Relaxed structures: Rb2TeO4

One point defect at a time was put into Rb2TeO4: Rb vacancy; H interstitial; Ar interstitial. The perfect cell has 35 atoms. Its lattice was held, and the atoms relaxed.

Rb2TeO4 (I4/mmm), relaxed in r2SCAN:
{"group": "I4/mmm", "cell": {"a": 4.008, "c": 14.069}, "sites": [["O", "4c", 0, 0.5, 0], ["O", "4e", 0, 0, 0.1317], ["Rb", "4e", 0, 0, 0.3406], ["Te", "2a", 0, 0, 0]]}

Rb2TeO4 (I4/mmm), relaxed in r2SCAN+D3(BJ):
{"group": "I4/mmm", "cell": {"a": 3.993, "c": 13.941}, "sites": [["O", "4c", 0, 0.5, 0], ["O", "4e", 0, 0, 0.1328], ["Rb", "4e", 0, 0, 0.3395], ["Te", "2a", 0, 0, 0]]}

A neutral Rb vacancy in Rb2TeO4 (I4/mmm), 35-atom cell, spin-polarized, relaxed in r2SCAN:
{"group": "I4", "cell": {"a": 8.963, "c": 14.069}, "sites": [["O", "2a", 0, 0, 0.0654], ["O", "2a", 0, 0, 0.3278], ["O", "4b", 0, 0.5, 0.1994], ["O", "8c", 0.0992, 0.3012, 0.5681], ["O", "8c", 0.0995, 0.7995, 0.1979], ["O", "8c", 0.0998, 0.3019, 0.8307], ["O", "8c", 0.1023, 0.7969, 0.7043], ["Rb", "2a", 0, 0, 0.8593], ["Rb", "8c", 0.0975, 0.293, 0.3631], ["Rb", "8c", 0.1054, 0.3024, 0.0393], ["Te", "2a", 0, 0, 0.197], ["Te", "8c", 0.0987, 0.2983, 0.6989]]}

A neutral Rb vacancy in Rb2TeO4 (I4/mmm), 35-atom cell, spin-polarized, relaxed in PBEsol:
{"group": "I4", "cell": {"a": 9.002, "c": 13.938}, "sites": [["O", "2a", 0, 0, 0.0633], ["O", "2a", 0, 0, 0.3296], ["O", "4b", 0, 0.5, 0.1997], ["O", "8c", 0.0986, 0.7992, 0.1978], ["O", "8c", 0.0994, 0.3019, 0.5662], ["O", "8c", 0.1001, 0.3019, 0.8327], ["O", "8c", 0.1027, 0.7959, 0.7049], ["Rb", "2a", 0, 0, 0.8572], ["Rb", "8c", 0.0974, 0.293, 0.361], ["Rb", "8c", 0.1054, 0.3023, 0.0413], ["Te", "2a", 0, 0, 0.1969], ["Te", "8c", 0.0986, 0.2984, 0.6989]]}

A neutral Rb vacancy in Rb2TeO4 (I4/mmm), 35-atom cell, spin-polarized, relaxed in r2SCAN+D3(BJ):
{"group": "I4", "cell": {"a": 8.929, "c": 13.941}, "sites": [["O", "2a", 0, 0, 0.6645], ["O", "2a", 0, 0, 0.9292], ["O", "4b", 0, 0.5, 0.2995], ["O", "8c", 0.0992, 0.3011, 0.167], ["O", "8c", 0.0996, 0.3017, 0.4318], ["O", "8c", 0.0997, 0.7996, 0.798], ["O", "8c", 0.1022, 0.797, 0.3038], ["Rb", "2a", 0, 0, 0.4603], ["Rb", "8c", 0.0974, 0.2929, 0.9641], ["Rb", "8c", 0.1052, 0.3023, 0.6382], ["Te", "2a", 0, 0, 0.7972], ["Te", "8c", 0.0987, 0.2982, 0.2989]]}

A neutral H interstitial in Rb2TeO4 (I4/mmm), 35-atom cell, relaxed in r2SCAN:
36
Lattice="8.0164 -4.0082 0 4.0082 8.0164 0 -2.0041 6.0123 7.0347" pbc="T T T"
Te 4.015 8.013 0.128
O 3.979 -0.001 1.846
O 4.013 4.017 1.845
O 8.052 4.006 1.811
O 7.998 0.006 1.85
O 3.993 8.002 1.989
Rb 6.021 2.015 2.122
Rb 2.013 2.027 2.245
Rb 1.968 5.998 2.224
Rb 6.03 5.972 2.219
Rb 10.001 6.032 2.235
Rb 3.915 4.176 4.731
Rb 7.927 7.852 4.737
Rb -0.017 3.996 4.768
Rb 8.011 4.003 4.768
Rb 3.998 8.029 4.79
H 5.017 2.008 4.968
O 5.977 2.01 4.983
O 1.975 6.044 5.147
O 1.991 10.012 5.146
O 6.031 10.023 5.11
O 5.986 5.979 5.152
O 8.036 10.024 6.893
O 1.999 4.015 6.987
O 6.004 3.998 7.024
O -0.027 6.006 6.97
Te 2.002 6.017 7.015
O 3.987 6.012 7.013
Te 6.005 6.011 7.021
O 8.005 6.006 7.015
O 1.986 8.024 7.028
O 6.019 8.006 6.982
Te 1.993 10.013 7.013
O 4.017 10.027 6.993
Te 6.009 10.026 6.98
O 1.991 12.028 6.992

A neutral H interstitial in Rb2TeO4 (I4/mmm), 35-atom cell, relaxed in PBEsol:
36
Lattice="8.0518 -4.0259 0 4.0259 8.0518 0 -2.0129 6.0388 6.9692" pbc="T T T"
Te 4.038 8.048 0.126
O 8.106 4.023 1.815
O 3.993 -0.002 1.856
O 8.033 0.006 1.861
O 4.033 4.037 1.857
O 4.002 8.037 1.995
Rb 6.05 2.025 2.086
Rb 2.023 2.036 2.198
Rb 1.979 6.022 2.174
Rb 6.059 5.997 2.169
Rb 10.047 6.061 2.186
Rb -0.019 4.013 4.748
Rb 3.932 4.199 4.708
Rb 7.961 7.883 4.713
Rb 8.047 4.022 4.752
Rb 4.014 8.064 4.77
O 5.99 2.019 4.941
H 5.013 2.019 4.979
O 6.051 10.067 5.03
O 6.014 6.002 5.076
O 1.982 6.071 5.071
O 2.003 10.059 5.072
O 8.081 10.069 6.778
O 2.009 4.032 6.918
O -0.033 6.032 6.897
Te 2.012 6.044 6.949
O 4.007 6.039 6.947
O 8.042 6.031 6.95
O 6.05 8.042 6.913
Te 2.005 10.059 6.949
O 4.037 10.073 6.935
Te 6.039 10.069 6.91
O 2.001 12.088 6.926
O 6.032 4.009 6.958
Te 6.033 6.036 6.955
O 1.994 8.059 6.965

A neutral H interstitial in Rb2TeO4 (I4/mmm), 35-atom cell, relaxed in r2SCAN+D3(BJ):
36
Lattice="7.9861 -3.9931 0 3.9931 7.9861 0 -1.9965 5.9896 6.9707" pbc="T T T"
Te 4 7.983 0.127
O 3.964 0.001 1.844
O 7.968 0.005 1.849
O 3.998 4.002 1.843
O 8.02 3.991 1.812
O 3.979 7.971 1.986
Rb 5.999 2.007 2.112
Rb 2.005 2.019 2.236
Rb 1.961 5.976 2.219
Rb 6.007 5.95 2.214
Rb 9.963 6.009 2.229
Rb -0.016 3.981 4.71
Rb 7.98 3.988 4.707
Rb 3.902 4.158 4.675
Rb 7.898 7.824 4.68
Rb 3.984 7.999 4.74
H 4.993 2.001 4.911
O 5.953 2.002 4.93
O 1.968 6.021 5.085
O 5.964 5.957 5.091
O 1.984 9.974 5.084
O 6.01 9.986 5.05
O 8.004 9.986 6.833
O 1.992 4 6.926
O -0.026 5.984 6.905
O 3.973 5.99 6.949
O 5.997 7.977 6.919
Te 1.986 9.975 6.949
O 4.002 9.99 6.93
Te 5.987 9.988 6.919
O 1.983 11.983 6.926
O 5.98 3.983 6.959
Te 1.993 5.994 6.951
Te 5.982 5.988 6.957
O 7.975 5.983 6.952
O 1.978 7.993 6.963

A neutral Ar interstitial in Rb2TeO4 (I4/mmm), 35-atom cell, relaxed in r2SCAN:
{"group": "I-4", "cell": {"a": 8.963, "c": 14.069}, "sites": [["Ar", "2b", 0, 0, 0.5], ["O", "4e", 0, 0, 0.2673], ["O", "4f", 0, 0.5, 0.1183], ["O", "8g", 0.0868, 0.8097, 0.8774], ["O", "8g", 0.0911, 0.296, 0.2508], ["O", "8g", 0.1017, 0.3002, 0.7418], ["O", "8g", 0.1102, 0.7859, 0.6164], ["Rb", "4f", 0, 0.5, 0.5908], ["Rb", "8g", 0.0987, 0.7977, 0.09], ["Rb", "8g", 0.1229, 0.7691, 0.4008], ["Te", "2c", 0, 0.5, 0.25], ["Te", "8g", 0.0958, 0.8011, 0.7459]]}

A neutral Ar interstitial in Rb2TeO4 (I4/mmm), 35-atom cell, relaxed in PBEsol:
{"group": "I-4", "cell": {"a": 9.002, "c": 13.938}, "sites": [["Ar", "2b", 0, 0, 0.5], ["O", "4e", 0, 0, 0.2706], ["O", "4f", 0, 0.5, 0.1162], ["O", "8g", 0.0867, 0.8106, 0.879], ["O", "8g", 0.09, 0.2956, 0.2509], ["O", "8g", 0.1016, 0.3, 0.7404], ["O", "8g", 0.1117, 0.7841, 0.6143], ["Rb", "4f", 0, 0.5, 0.5927], ["Rb", "8g", 0.0985, 0.798, 0.0924], ["Rb", "8g", 0.1225, 0.769, 0.4004], ["Te", "2c", 0, 0.5, 0.25], ["Te", "8g", 0.0959, 0.8011, 0.7456]]}

A neutral Ar interstitial in Rb2TeO4 (I4/mmm), 35-atom cell, relaxed in r2SCAN+D3(BJ):
{"group": "I-4", "cell": {"a": 8.929, "c": 13.941}, "sites": [["Ar", "2c", 0, 0.5, 0.25], ["O", "4e", 0, 0, 0.1328], ["O", "4f", 0, 0.5, 0.019], ["O", "8g", 0.0856, 0.3105, 0.628], ["O", "8g", 0.0906, 0.7957, 0.0009], ["O", "8g", 0.1019, 0.8002, 0.491], ["O", "8g", 0.1111, 0.2848, 0.365], ["Rb", "4e", 0, 0, 0.3398], ["Rb", "8g", 0.098, 0.2974, 0.8386], ["Rb", "8g", 0.1243, 0.2679, 0.1527], ["Te", "2a", 0, 0, 0], ["Te", "8g", 0.0957, 0.3012, 0.4955]]}
